SnSi5C2Ge4 (Pm)

The starting structure is that of SiGe (F-43m), with 1/6 of the Si replaced by Sn and 1/3 of the Ge replaced by C in one ordered arrangement.

How was it computed?
The geometry is from PBEsol (GPAW, 550 eV cutoff) under symmetry constraints. Values from the machine-learned potential PET-OMAD-S follow a separate relaxation.

Computing times, on virtual CPUs of a shared server
Method | k-points | One run
PBEsol (GPAW) | 5×11×4 | 96 s on 8 CPUs
PET-OMAD-S | n/a | under 1 s on 1 CPU
One run is the wall time to compute the 12-atom cell from scratch, at fixed geometry with those k-points, plus any analysis of its bands, orbitals and charges, which differs between methods.

A machine-learned potential finds that this structure, once disturbed, distorts and gains at least 14 meV per atom. The density of states is a broadened average over interpolated bands, and can be 20% or more from the value at the Fermi level itself. The formation energy's elemental references include diamond-cubic C. The k-mesh alone can make changes of about 3% in the density of states, so its trend here is hardly resolved.

Where are the atoms?
The crystal is monoclinic, Pm (No. 6), with a = 7.405 Å, b = 3.055 Å, c = 9.388 Å, β = 94.2°. Its sites are C 1b (0.963, 1/2, 0.850), 1a (0.320, 0, 0.897); Si 1a (0.070, 0, 0.932), 1b (0.712, 1/2, 0.814), 1b (0.454, 1/2, 0.956), 1a (0.306, 0, 0.694), 1b (0.228, 1/2, 0.363); Ge 1a (0.610, 0, 0.615), 1b (0.483, 1/2, 0.215), 1b (0.040, 1/2, 0.625), 1a (0.053, 0, 0.193); Sn 1a (0.761, 0, 0.347).

What does the calculation predict?
Property | Method and value
Formation energy (eV/atom) | PBEsol gives 0.243, PET-OMAD-S gives 0.226
Volume per atom (Å³) | PBEsol gives 17.65, PET-OMAD-S gives 17.50
Bulk modulus (GPa) | PET-OMAD-S gives 75
Density of states within 0.4 eV of E_F (states/eV per atom) | PBEsol gives 0.21

It has no band gap in PBEsol. With 6×15×5 k-points in place of 5×11×4, PBEsol gives a density of states within 0.4 eV of E_F of 0.23 states/eV per atom. The tight-binding model GFN1-xTB has no result, as it relaxes the crystal to another structure.

What is known of its stability?
At 0 K, PET-OMAD-S finds it unstable, with imaginary vibration in a supercell of 48 atoms (down to 84i cm⁻¹). In PBEsol it is unstable against its elements.